Crystal record: Be2CuGaSe4 (I-42m)

The starting structure is a calculated one, made by putting other elements into a structure from the Materials Project or the Crystallography Open Database and relaxing it with the learned potential PET-OMat.

Method
The geometry is from HSE06 (our DFT code, 420 eV cutoff) under symmetry constraints. Values from r2SCAN (our DFT code) and the machine-learned potential MACE-MPA-0+D3(BJ) follow a separate relaxation.

Computing times, on virtual CPUs of a shared AMD EPYC server
Method | k-points | One run
HSE06 (our DFT code) | 6×6×6 | 93 s on 4 CPUs
HSE06 (VASP) | 3×3×3 | not given
r2SCAN (our DFT code) | 6×6×6 | 53 s on 1 CPU
revTPSS (VASP) | 6×6×6 | not given
v2-sregTM (VASP) | 6×6×6 | not given
M06-2X (VASP) | 3×3×3 | not given
MACE-MPA-0+D3(BJ) | n/a | under 1 s on 1 CPU
One run is the wall time to compute the 8-atom cell from scratch, at fixed geometry with those k-points, plus any analysis of its bands, orbitals and charges, which differs between methods. Semilocal runs correct the energies, forces and stresses of HSE06 (VASP) for a coarse k-mesh, and a single run's time leaves them out.

Structure
The crystal is tetragonal (I-42m). Its primitive cell in JSON:
{"lattice_angstrom": [[-2.6865, 2.6865, 5.3986], [2.6865, -2.6865, 5.3986], [2.6865, 2.6865, -5.3986]], "species": ["Be", "Be", "Cu", "Ga", "Se", "Se", "Se", "Se"], "fractional": [[0.25, 0.75, 0.5], [0.75, 0.25, 0.5], [0.0, 0.0, 0.0], [0.5, 0.5, 0.0], [0.8871, 0.3859, 0.0], [0.6141, 0.6141, 0.5012], [0.3859, 0.8871, 0.0], [0.1129, 0.1129, 0.4988]]}

Properties
Property | Method and value
Band gap (eV) | HSE06 gives 2.76, r2SCAN gives 2.00
Formation energy (eV/atom) | HSE06 gives −0.759, r2SCAN gives −0.731, MACE-MPA-0+D3(BJ) gives −0.605
Volume per atom (Å³) | HSE06 gives 19.48, r2SCAN gives 19.42, MACE-MPA-0+D3(BJ) gives 19.22
Bulk modulus (GPa) | MACE-MPA-0+D3(BJ) gives 78

In HSE06 the gap is nearly direct; the valence edge is mainly Se p and Cu d. M06-2X typically makes a semiconductor's gap 2.3 eV too wide. The hybrid M06-2X in the program VASP disagrees on the band gap, giving 5.40 eV. The cohesive energies that follow leave out zero-point motion and spin-orbit coupling. Auxiliary-field quantum Monte Carlo (AFQMC, in our DFT code with VASP) gives a cohesive energy of 3.79 ± 0.08 eV/atom at the HSE06 geometry, while PBEsol gives 4.00, r2SCAN gives 3.80, Hartree-Fock gives 2.38 and the RPA on Hartree-Fock's orbitals gives 3.48.

Stability
At 0 K, HSE06 finds no imaginary vibration at the zone centre.